Relaxed structures: C8H6N2O2S4

In C8H6N2O2S4, every S atom was replaced by Se or Te. Each began in the structure of C8H6N2O2S4, and the atoms and the lattice relaxed within its symmetry.

C8H6N2O2S4 (P-1), relaxed in BEEF-vdW (VASP):
{"group": "P-1", "cell": {"a": 4.923, "b": 5.72, "c": 11.314, "alpha": 80.73, "beta": 78.14, "gamma": 84.57}, "sites": [["C", "2i", 0.0671, 0.426, 0.7518], ["C", "2i", 0.261, 0.0361, 0.8423], ["C", "2i", 0.4169, 0.4716, 0.5557], ["C", "2i", 0.4643, 0.2496, 0.6373], ["H", "2i", 0.0666, 0.9489, 0.8586], ["H", "2i", 0.2826, 0.1003, 0.9253], ["H", "2i", 0.436, 0.9136, 0.8139], ["N", "2i", 0.2604, 0.2365, 0.7439], ["O", "2i", 0.344, 0.9012, 0.3846], ["S", "2i", 0.1304, 0.6405, 0.6204], ["S", "2i", 0.191, 0.5403, 0.1334]]}

C8H6N2O2S4 (P-1), relaxed in r2SCAN+D4 (our DFT code):
{"group": "P-1", "cell": {"a": 4.75, "b": 5.474, "c": 10.636, "alpha": 82.48, "beta": 81.27, "gamma": 86.11}, "sites": [["C", "2i", 0.061, 0.4283, 0.755], ["C", "2i", 0.2549, 0.0298, 0.8519], ["C", "2i", 0.4161, 0.4729, 0.5569], ["C", "2i", 0.4623, 0.245, 0.642], ["H", "2i", 0.0578, 0.9335, 0.8628], ["H", "2i", 0.2719, 0.1012, 0.9411], ["H", "2i", 0.4369, 0.9058, 0.8261], ["N", "2i", 0.2548, 0.2331, 0.7494], ["O", "2i", 0.3453, 0.9096, 0.3783], ["S", "2i", 0.1275, 0.6496, 0.6203], ["S", "2i", 0.2022, 0.5373, 0.1286]]}

C8H6N2O2S4 (P-1), relaxed in HSE06+D3(BJ) (our DFT code):
{"group": "P-1", "cell": {"a": 4.753, "b": 5.479, "c": 10.671, "alpha": 82.04, "beta": 80.96, "gamma": 85.49}, "sites": [["C", "2i", 0.0625, 0.4293, 0.7542], ["C", "2i", 0.2564, 0.0306, 0.851], ["C", "2i", 0.4159, 0.4732, 0.5564], ["C", "2i", 0.4629, 0.2443, 0.6419], ["H", "2i", 0.06, 0.935, 0.8624], ["H", "2i", 0.2729, 0.1007, 0.94], ["H", "2i", 0.4388, 0.9053, 0.8257], ["N", "2i", 0.2564, 0.2336, 0.7489], ["O", "2i", 0.3453, 0.9102, 0.3785], ["S", "2i", 0.1262, 0.65, 0.6197], ["S", "2i", 0.1994, 0.5355, 0.1295]]}

C8H6N2O2S4 (P-1), relaxed in optB88-vdW (SIESTA):
{"group": "P-1", "cell": {"a": 4.567, "b": 5.589, "c": 10.328, "alpha": 82.14, "beta": 85.61, "gamma": 84.98}, "sites": [["C", "2i", 0.0478, 0.4363, 0.7532], ["C", "2i", 0.2376, 0.0216, 0.8522], ["C", "2i", 0.4122, 0.474, 0.5571], ["C", "2i", 0.4547, 0.2385, 0.6424], ["H", "2i", 0.0209, 0.9392, 0.8586], ["H", "2i", 0.2718, 0.0848, 0.948], ["H", "2i", 0.4211, 0.8867, 0.8259], ["N", "2i", 0.2397, 0.2292, 0.7482], ["O", "2i", 0.3476, 0.9241, 0.3764], ["S", "2i", 0.1224, 0.664, 0.6177], ["S", "2i", 0.2147, 0.5254, 0.1278]]}

C8H6N2O2Se4 (P-1), relaxed in BEEF-vdW (VASP):
{"group": "P-1", "cell": {"a": 4.841, "b": 6.192, "c": 11.718, "alpha": 75.8, "beta": 81.29, "gamma": 82.58}, "sites": [["C", "2i", 0.0721, 0.4341, 0.7492], ["C", "2i", 0.255, 0.0442, 0.836], ["C", "2i", 0.4182, 0.4774, 0.5533], ["C", "2i", 0.4512, 0.2615, 0.6385], ["H", "2i", 0.0529, 0.9761, 0.8491], ["H", "2i", 0.2902, 0.0837, 0.9179], ["H", "2i", 0.4225, 0.925, 0.8095], ["N", "2i", 0.2545, 0.2489, 0.7408], ["O", "2i", 0.3679, 0.8921, 0.3774], ["Se", "2i", 0.1289, 0.6734, 0.611], ["Se", "2i", 0.1889, 0.5364, 0.1264]]}

C8H6N2O2Se4 (P-1), relaxed in r2SCAN+D4 (our DFT code):
{"group": "P-1", "cell": {"a": 4.693, "b": 6.043, "c": 10.617, "alpha": 76.75, "beta": 86.23, "gamma": 81.79}, "sites": [["C", "2i", 0.0486, 0.4462, 0.7476], ["C", "2i", 0.2199, 0.0418, 0.8447], ["C", "2i", 0.413, 0.4801, 0.5535], ["C", "2i", 0.4349, 0.2563, 0.6432], ["H", "2i", 0.0141, 0.9782, 0.845], ["H", "2i", 0.2455, 0.0799, 0.9383], ["H", "2i", 0.3952, 0.9161, 0.8235], ["N", "2i", 0.2277, 0.2501, 0.7439], ["O", "2i", 0.386, 0.9062, 0.3685], ["Se", "2i", 0.1247, 0.6898, 0.6064], ["Se", "2i", 0.2208, 0.5186, 0.1287]]}

C8H6N2O2Se4 (P-1), relaxed in HSE06+D3(BJ) (our DFT code):
{"group": "P-1", "cell": {"a": 4.667, "b": 6.034, "c": 10.594, "alpha": 76.54, "beta": 86.31, "gamma": 81.41}, "sites": [["C", "2i", 0.0499, 0.4466, 0.7471], ["C", "2i", 0.2208, 0.0415, 0.8441], ["C", "2i", 0.4128, 0.4805, 0.5532], ["C", "2i", 0.4355, 0.2549, 0.6431], ["H", "2i", 0.0143, 0.9781, 0.8439], ["H", "2i", 0.2455, 0.0786, 0.9382], ["H", "2i", 0.3976, 0.9144, 0.8238], ["N", "2i", 0.2291, 0.2495, 0.7436], ["O", "2i", 0.3855, 0.9072, 0.3691], ["Se", "2i", 0.1236, 0.6904, 0.6065], ["Se", "2i", 0.2189, 0.518, 0.1291]]}

C8H6N2O2Se4 (P-1), relaxed in optB88-vdW (SIESTA):
{"group": "P-1", "cell": {"a": 4.56, "b": 6.048, "c": 10.547, "alpha": 77.37, "beta": 89.11, "gamma": 82.19}, "sites": [["C", "2i", 0.0386, 0.4503, 0.7475], ["C", "2i", 0.2121, 0.0372, 0.8441], ["C", "2i", 0.4102, 0.4801, 0.5536], ["C", "2i", 0.4307, 0.2524, 0.6428], ["H", "2i", 0.01, 0.0226, 0.1573], ["H", "2i", 0.2532, 0.0738, 0.9416], ["H", "2i", 0.3903, 0.9056, 0.8213], ["N", "2i", 0.2184, 0.2481, 0.743], ["O", "2i", 0.3863, 0.9161, 0.3682], ["Se", "2i", 0.1193, 0.6993, 0.6052], ["Se", "2i", 0.2273, 0.5134, 0.1253]]}

C8H6N2O2Te4 (P-1), relaxed in rVV10 (our DFT code):
{"group": "P-1", "cell": {"a": 4.21, "b": 6.795, "c": 11.711, "alpha": 76.37, "beta": 87.82, "gamma": 80.59}, "sites": [["C", "2i", 0.0556, 0.5025, 0.7457], ["C", "2i", 0.1934, 0.1264, 0.8257], ["C", "2i", 0.4142, 0.3018, 0.6361], ["C", "2i", 0.4149, 0.4941, 0.5514], ["H", "2i", 0.0523, 0.9096, 0.1711], ["H", "2i", 0.2563, 0.1478, 0.9116], ["H", "2i", 0.3627, 0.0017, 0.8023], ["N", "2i", 0.214, 0.3151, 0.7351], ["O", "2i", 0.4228, 0.8645, 0.3758], ["Te", "2i", 0.1433, 0.7432, 0.6031], ["Te", "2i", 0.2339, 0.4376, 0.1152]]}

C8H6N2O2Te4 (P-1), relaxed in BEEF-vdW (VASP):
{"group": "P-1", "cell": {"a": 4.496, "b": 7.076, "c": 12.126, "alpha": 76.42, "beta": 84.32, "gamma": 79.64}, "sites": [["C", "2i", 0.0666, 0.496, 0.7443], ["C", "2i", 0.2111, 0.1359, 0.8187], ["C", "2i", 0.4167, 0.494, 0.5507], ["C", "2i", 0.4202, 0.3083, 0.6327], ["H", "2i", 0.0181, 0.8988, 0.1731], ["H", "2i", 0.2684, 0.1562, 0.9002], ["H", "2i", 0.3712, 0.018, 0.7924], ["N", "2i", 0.2274, 0.3183, 0.7315], ["O", "2i", 0.42, 0.8488, 0.382], ["Te", "2i", 0.1432, 0.7275, 0.605], ["Te", "2i", 0.2086, 0.4481, 0.1176]]}

C8H6N2O2Te4 (P-1), relaxed in r2SCAN+D4 (our DFT code):
{"group": "P-1", "cell": {"a": 4.264, "b": 6.864, "c": 11.514, "alpha": 76.69, "beta": 88.01, "gamma": 80.05}, "sites": [["C", "2i", 0.0584, 0.5018, 0.7457], ["C", "2i", 0.1959, 0.1317, 0.8244], ["C", "2i", 0.4149, 0.495, 0.5515], ["C", "2i", 0.415, 0.3045, 0.6357], ["H", "2i", 0.0481, 0.8973, 0.1701], ["H", "2i", 0.2688, 0.1485, 0.911], ["H", "2i", 0.3536, 0.0077, 0.7977], ["N", "2i", 0.2161, 0.3173, 0.7343], ["O", "2i", 0.4237, 0.8577, 0.3772], ["Te", "2i", 0.1444, 0.7369, 0.6041], ["Te", "2i", 0.2253, 0.4414, 0.1154]]}

C8H6N2O2Te4 (P-1), relaxed in HSE06+D3(BJ) (our DFT code):
{"group": "P-1", "cell": {"a": 4.14, "b": 6.776, "c": 11.358, "alpha": 75.99, "beta": 88.7, "gamma": 80.42}, "sites": [["C", "2i", 0.0612, 0.5017, 0.7484], ["C", "2i", 0.1948, 0.1273, 0.8303], ["C", "2i", 0.4137, 0.3009, 0.6382], ["C", "2i", 0.4148, 0.495, 0.5522], ["H", "2i", 0.0556, 0.9036, 0.1645], ["H", "2i", 0.2704, 0.1451, 0.9179], ["H", "2i", 0.3566, 0.0007, 0.8054], ["N", "2i", 0.2158, 0.3141, 0.7378], ["O", "2i", 0.4254, 0.8629, 0.3746], ["Te", "2i", 0.149, 0.7395, 0.605], ["Te", "2i", 0.2313, 0.4402, 0.1138]]}

C8H6N2O2Se4 (P-1), held on the lattice of C8H6N2O2S4, relaxed in r2SCAN+D3(BJ) (our DFT code):
{"group": "P-1", "cell": {"a": 4.752, "b": 5.438, "c": 10.62, "alpha": 82.81, "beta": 81.24, "gamma": 86.11}, "sites": [["C", "2i", 0.0478, 0.4368, 0.7599], ["C", "2i", 0.2458, 0.0372, 0.853], ["C", "2i", 0.4144, 0.4786, 0.5566], ["C", "2i", 0.4519, 0.2544, 0.6442], ["H", "2i", 0.0465, 0.9435, 0.8656], ["H", "2i", 0.2695, 0.1072, 0.9422], ["H", "2i", 0.4247, 0.9108, 0.825], ["N", "2i", 0.243, 0.2433, 0.7515], ["O", "2i", 0.3563, 0.9041, 0.3745], ["Se", "2i", 0.1076, 0.6833, 0.6178], ["Se", "2i", 0.2314, 0.5336, 0.1094]]}

C8H6N2O2Se4 (P-1), held on the lattice of C8H6N2O2S4, relaxed in BEEF-vdW (VASP):
{"group": "P-1", "cell": {"a": 4.92, "b": 5.721, "c": 11.327, "alpha": 80.61, "beta": 78.14, "gamma": 84.55}, "sites": [["C", "2i", 0.0585, 0.4303, 0.7589], ["C", "2i", 0.2606, 0.0407, 0.8435], ["C", "2i", 0.4157, 0.4762, 0.5554], ["C", "2i", 0.4566, 0.259, 0.6396], ["H", "2i", 0.0664, 0.953, 0.8606], ["H", "2i", 0.285, 0.1016, 0.9267], ["H", "2i", 0.4356, 0.9202, 0.8131], ["N", "2i", 0.2542, 0.2449, 0.7469], ["O", "2i", 0.3519, 0.894, 0.3814], ["Se", "2i", 0.1078, 0.6709, 0.6191], ["Se", "2i", 0.2129, 0.5419, 0.1095]]}

C8H6N2O2Se4 (P-1), held on the lattice of C8H6N2O2S4, relaxed in r2SCAN+D4 (our DFT code):
{"group": "P-1", "cell": {"a": 4.76, "b": 5.466, "c": 10.651, "alpha": 82.53, "beta": 81.17, "gamma": 86.12}, "sites": [["C", "2i", 0.0479, 0.4369, 0.7595], ["C", "2i", 0.2442, 0.0381, 0.8526], ["C", "2i", 0.4143, 0.4787, 0.5564], ["C", "2i", 0.4507, 0.2552, 0.6442], ["H", "2i", 0.0452, 0.9446, 0.8651], ["H", "2i", 0.2671, 0.107, 0.9417], ["H", "2i", 0.423, 0.9125, 0.8249], ["N", "2i", 0.242, 0.2439, 0.7513], ["O", "2i", 0.3583, 0.903, 0.3744], ["Se", "2i", 0.1087, 0.6827, 0.6174], ["Se", "2i", 0.2315, 0.5334, 0.1103]]}

C8H6N2O2Se4 (P-1), held on the lattice of C8H6N2O2S4, relaxed in HSE06+D3(BJ) (our DFT code):
{"group": "P-1", "cell": {"a": 4.761, "b": 5.465, "c": 10.682, "alpha": 82.2, "beta": 80.85, "gamma": 85.62}, "sites": [["C", "2i", 0.0487, 0.4375, 0.7586], ["C", "2i", 0.2451, 0.039, 0.8517], ["C", "2i", 0.4138, 0.4792, 0.556], ["C", "2i", 0.4509, 0.2544, 0.644], ["H", "2i", 0.0464, 0.9461, 0.865], ["H", "2i", 0.2682, 0.1073, 0.9403], ["H", "2i", 0.4239, 0.9119, 0.8244], ["N", "2i", 0.243, 0.2441, 0.7507], ["O", "2i", 0.3587, 0.9032, 0.3749], ["Se", "2i", 0.107, 0.6829, 0.617], ["Se", "2i", 0.2297, 0.5316, 0.1114]]}
